Relaxed structures: LuNbO4

A uniaxial stress strained LuNbO4 along [010]. Positive strain is tensile. The atoms and the rest of the lattice relaxed, so that the only stress is the imposed one.

LuNbO4 (C2/c), relaxed in r2SCAN+SOC:
{"group": "C2/c", "cell": {"a": 7.009, "b": 10.831, "c": 5.052, "beta": 132.15}, "sites": [["Lu", "4e", 0, 0.1282, 0.75], ["Nb", "4e", 0, 0.3904, 0.25], ["O", "8f", 0.1651, 0.2881, 0.1629], ["O", "8f", 0.2498, 0.0324, 0.2925]]}

LuNbO4 (C2/c), relaxed in HSE12s+SOC:
{"group": "C2/c", "cell": {"a": 6.95, "b": 10.803, "c": 5.018, "beta": 131.61}, "sites": [["Lu", "4e", 0, 0.1292, 0.75], ["Nb", "4e", 0, 0.3934, 0.25], ["O", "8f", 0.1611, 0.2897, 0.1613], ["O", "8f", 0.2468, 0.4678, 0.7082]]}

LuNbO4 (C2/c), -2% uniaxial strain along [010], relaxed in HSE06:
{"group": "C2/c", "cell": {"a": 7.014, "b": 10.643, "c": 5.062, "beta": 131.78}, "sites": [["Lu", "4e", 0, 0.1285, 0.75], ["Nb", "4e", 0, 0.3918, 0.25], ["O", "8f", 0.162, 0.2876, 0.162], ["O", "8f", 0.2473, 0.4682, 0.7055]]}

LuNbO4 (C2/c), -2% uniaxial strain along [010], relaxed in PBEsol:
{"group": "C2/c", "cell": {"a": 6.982, "b": 10.563, "c": 5.051, "beta": 131.86}, "sites": [["Lu", "4e", 0, 0.1285, 0.75], ["Nb", "4e", 0, 0.3915, 0.25], ["O", "8f", 0.1648, 0.2854, 0.1637], ["O", "8f", 0.2483, 0.4692, 0.7097]]}

LuNbO4 (C2/c), -2% uniaxial strain along [010], relaxed in r2SCAN:
{"group": "C2/c", "cell": {"a": 7.052, "b": 10.617, "c": 5.078, "beta": 132.29}, "sites": [["Lu", "4e", 0, 0.1278, 0.75], ["Nb", "4e", 0, 0.389, 0.25], ["O", "8f", 0.1665, 0.2859, 0.1653], ["O", "8f", 0.2491, 0.4684, 0.705]]}

LuNbO4 (C2/c), -2% uniaxial strain along [010], relaxed in r2SCAN+SOC:
{"group": "C2/c", "cell": {"a": 7.05, "b": 10.614, "c": 5.077, "beta": 132.3}, "sites": [["Lu", "4e", 0, 0.1278, 0.75], ["Nb", "4e", 0, 0.389, 0.25], ["O", "8f", 0.1666, 0.2858, 0.1654], ["O", "8f", 0.2491, 0.4684, 0.7051]]}

LuNbO4 (C2/c), -2% uniaxial strain along [010], relaxed in HSE12s+SOC:
{"group": "C2/c", "cell": {"a": 6.979, "b": 10.587, "c": 5.04, "beta": 131.65}, "sites": [["Lu", "4e", 0, 0.1289, 0.75], ["Nb", "4e", 0, 0.3924, 0.25], ["O", "8f", 0.1619, 0.2874, 0.1628], ["O", "8f", 0.2458, 0.4686, 0.7066]]}

LuNbO4 (C2/c), -1% uniaxial strain along [010], relaxed in HSE06:
{"group": "C2/c", "cell": {"a": 6.999, "b": 10.752, "c": 5.051, "beta": 131.77}, "sites": [["Lu", "4e", 0, 0.1287, 0.75], ["Nb", "4e", 0, 0.3922, 0.25], ["O", "8f", 0.1617, 0.2887, 0.1615], ["O", "8f", 0.2478, 0.4678, 0.7063]]}

LuNbO4 (C2/c), -1% uniaxial strain along [010], relaxed in PBEsol:
{"group": "C2/c", "cell": {"a": 6.959, "b": 10.671, "c": 5.038, "beta": 131.76}, "sites": [["Lu", "4e", 0, 0.1288, 0.75], ["Nb", "4e", 0, 0.3924, 0.25], ["O", "8f", 0.1637, 0.2866, 0.1621], ["O", "8f", 0.2489, 0.4689, 0.7111]]}

LuNbO4 (C2/c), -1% uniaxial strain along [010], relaxed in r2SCAN:
{"group": "C2/c", "cell": {"a": 7.034, "b": 10.725, "c": 5.066, "beta": 132.24}, "sites": [["Lu", "4e", 0, 0.128, 0.75], ["Nb", "4e", 0, 0.3896, 0.25], ["O", "8f", 0.1658, 0.2869, 0.1641], ["O", "8f", 0.2496, 0.468, 0.7059]]}

LuNbO4 (C2/c), -1% uniaxial strain along [010], relaxed in r2SCAN+SOC:
{"group": "C2/c", "cell": {"a": 7.03, "b": 10.722, "c": 5.065, "beta": 132.23}, "sites": [["Lu", "4e", 0, 0.128, 0.75], ["Nb", "4e", 0, 0.3896, 0.25], ["O", "8f", 0.1659, 0.2869, 0.1641], ["O", "8f", 0.2497, 0.468, 0.7062]]}

LuNbO4 (C2/c), -1% uniaxial strain along [010], relaxed in HSE12s+SOC:
{"group": "C2/c", "cell": {"a": 6.964, "b": 10.695, "c": 5.029, "beta": 131.63}, "sites": [["Lu", "4e", 0, 0.1291, 0.75], ["Nb", "4e", 0, 0.3929, 0.25], ["O", "8f", 0.1614, 0.2885, 0.1619], ["O", "8f", 0.2463, 0.4682, 0.7074]]}

LuNbO4 (C2/c), +1% uniaxial strain along [010], relaxed in HSE06:
{"group": "C2/c", "cell": {"a": 6.97, "b": 10.969, "c": 5.029, "beta": 131.74}, "sites": [["Lu", "4e", 0, 0.1288, 0.75], ["Nb", "4e", 0, 0.393, 0.25], ["O", "8f", 0.1614, 0.291, 0.1604], ["O", "8f", 0.2488, 0.467, 0.7081]]}

LuNbO4 (C2/c), +1% uniaxial strain along [010], relaxed in PBEsol:
{"group": "C2/c", "cell": {"a": 6.923, "b": 10.886, "c": 5.013, "beta": 131.66}, "sites": [["Lu", "4e", 0, 0.1292, 0.75], ["Nb", "4e", 0, 0.3937, 0.25], ["O", "8f", 0.1623, 0.2889, 0.16], ["O", "8f", 0.2498, 0.4682, 0.7134]]}

LuNbO4 (C2/c), +1% uniaxial strain along [010], relaxed in r2SCAN:
{"group": "C2/c", "cell": {"a": 6.998, "b": 10.942, "c": 5.043, "beta": 132.14}, "sites": [["Lu", "4e", 0, 0.1283, 0.75], ["Nb", "4e", 0, 0.3907, 0.25], ["O", "8f", 0.1647, 0.2892, 0.1622], ["O", "8f", 0.2493, 0.0329, 0.292]]}

LuNbO4 (C2/c), +1% uniaxial strain along [010], relaxed in r2SCAN+SOC:
{"group": "C2/c", "cell": {"a": 6.994, "b": 10.939, "c": 5.041, "beta": 132.13}, "sites": [["Lu", "4e", 0, 0.1283, 0.75], ["Nb", "4e", 0, 0.3908, 0.25], ["O", "8f", 0.1648, 0.2892, 0.1623], ["O", "8f", 0.2493, 0.0329, 0.2917]]}

LuNbO4 (C2/c), +1% uniaxial strain along [010], relaxed in HSE12s+SOC:
{"group": "C2/c", "cell": {"a": 6.937, "b": 10.911, "c": 5.007, "beta": 131.6}, "sites": [["Lu", "4e", 0, 0.1293, 0.75], ["Nb", "4e", 0, 0.3938, 0.25], ["O", "8f", 0.1609, 0.2909, 0.1608], ["O", "8f", 0.2473, 0.4675, 0.7091]]}

LuNbO4 (C2/c), +2% uniaxial strain along [010], relaxed in HSE06:
{"group": "C2/c", "cell": {"a": 6.957, "b": 11.078, "c": 5.019, "beta": 131.73}, "sites": [["Lu", "4e", 0, 0.1288, 0.75], ["Nb", "4e", 0, 0.3934, 0.25], ["O", "8f", 0.1614, 0.2922, 0.1603], ["O", "8f", 0.2492, 0.4666, 0.7089]]}

LuNbO4 (C2/c), +2% uniaxial strain along [010], relaxed in PBEsol:
{"group": "C2/c", "cell": {"a": 6.907, "b": 10.994, "c": 5.002, "beta": 131.62}, "sites": [["Lu", "4e", 0, 0.1293, 0.75], ["Nb", "4e", 0, 0.3943, 0.25], ["O", "8f", 0.1619, 0.2901, 0.1593], ["O", "8f", 0.2498, 0.0321, 0.2855]]}

LuNbO4 (C2/c), +2% uniaxial strain along [010], relaxed in r2SCAN:
{"group": "C2/c", "cell": {"a": 6.982, "b": 11.05, "c": 5.032, "beta": 132.1}, "sites": [["Lu", "4e", 0, 0.1284, 0.75], ["Nb", "4e", 0, 0.3912, 0.25], ["O", "8f", 0.1644, 0.2903, 0.1617], ["O", "8f", 0.2489, 0.0333, 0.291]]}

LuNbO4 (C2/c), +2% uniaxial strain along [010], relaxed in r2SCAN+SOC:
{"group": "C2/c", "cell": {"a": 6.979, "b": 11.047, "c": 5.03, "beta": 132.09}, "sites": [["Lu", "4e", 0, 0.1284, 0.75], ["Nb", "4e", 0, 0.3913, 0.25], ["O", "8f", 0.1645, 0.2903, 0.1617], ["O", "8f", 0.2489, 0.0333, 0.2907]]}

LuNbO4 (C2/c), +2% uniaxial strain along [010], relaxed in HSE12s+SOC:
{"group": "C2/c", "cell": {"a": 6.924, "b": 11.019, "c": 4.997, "beta": 131.59}, "sites": [["Lu", "4e", 0, 0.1294, 0.75], ["Nb", "4e", 0, 0.3942, 0.25], ["O", "8f", 0.1609, 0.292, 0.1605], ["O", "8f", 0.2477, 0.4671, 0.71]]}

LuNbO4 (C2/c), +2% uniaxial strain along [010], other dimensions held, relaxed in HSE06:
{"group": "C2/c", "cell": {"a": 6.981, "b": 11.078, "c": 5.039, "beta": 131.72}, "sites": [["Lu", "4e", 0, 0.1286, 0.75], ["Nb", "4e", 0, 0.3932, 0.25], ["O", "8f", 0.161, 0.2923, 0.1598], ["O", "8f", 0.2493, 0.4663, 0.7075]]}

LuNbO4 (C2/c), +2% uniaxial strain along [010], other dimensions held, relaxed in PBEsol:
{"group": "C2/c", "cell": {"a": 6.941, "b": 10.994, "c": 5.026, "beta": 131.71}, "sites": [["Lu", "4e", 0, 0.1291, 0.75], ["Nb", "4e", 0, 0.3938, 0.25], ["O", "8f", 0.1619, 0.2903, 0.1592], ["O", "8f", 0.2497, 0.0324, 0.2873]]}

LuNbO4 (C2/c), +2% uniaxial strain along [010], other dimensions held, relaxed in r2SCAN:
{"group": "C2/c", "cell": {"a": 7.014, "b": 11.05, "c": 5.054, "beta": 132.17}, "sites": [["Lu", "4e", 0, 0.1281, 0.75], ["Nb", "4e", 0, 0.3908, 0.25], ["O", "8f", 0.1643, 0.2905, 0.1615], ["O", "8f", 0.2487, 0.0335, 0.2927]]}

LuNbO4 (C2/c), +2% uniaxial strain along [010], other dimensions held, relaxed in r2SCAN+SOC:
{"group": "C2/c", "cell": {"a": 7.012, "b": 11.047, "c": 5.053, "beta": 132.17}, "sites": [["Lu", "4e", 0, 0.1282, 0.75], ["Nb", "4e", 0, 0.3908, 0.25], ["O", "8f", 0.1644, 0.2905, 0.1616], ["O", "8f", 0.2487, 0.0336, 0.2925]]}

LuNbO4 (C2/c), +2% uniaxial strain along [010], other dimensions held, relaxed in HSE12s+SOC:
{"group": "C2/c", "cell": {"a": 6.948, "b": 11.019, "c": 5.017, "beta": 131.59}, "sites": [["Lu", "4e", 0, 0.1292, 0.75], ["Nb", "4e", 0, 0.3941, 0.25], ["O", "8f", 0.1606, 0.2923, 0.1602], ["O", "8f", 0.2477, 0.4668, 0.7086]]}
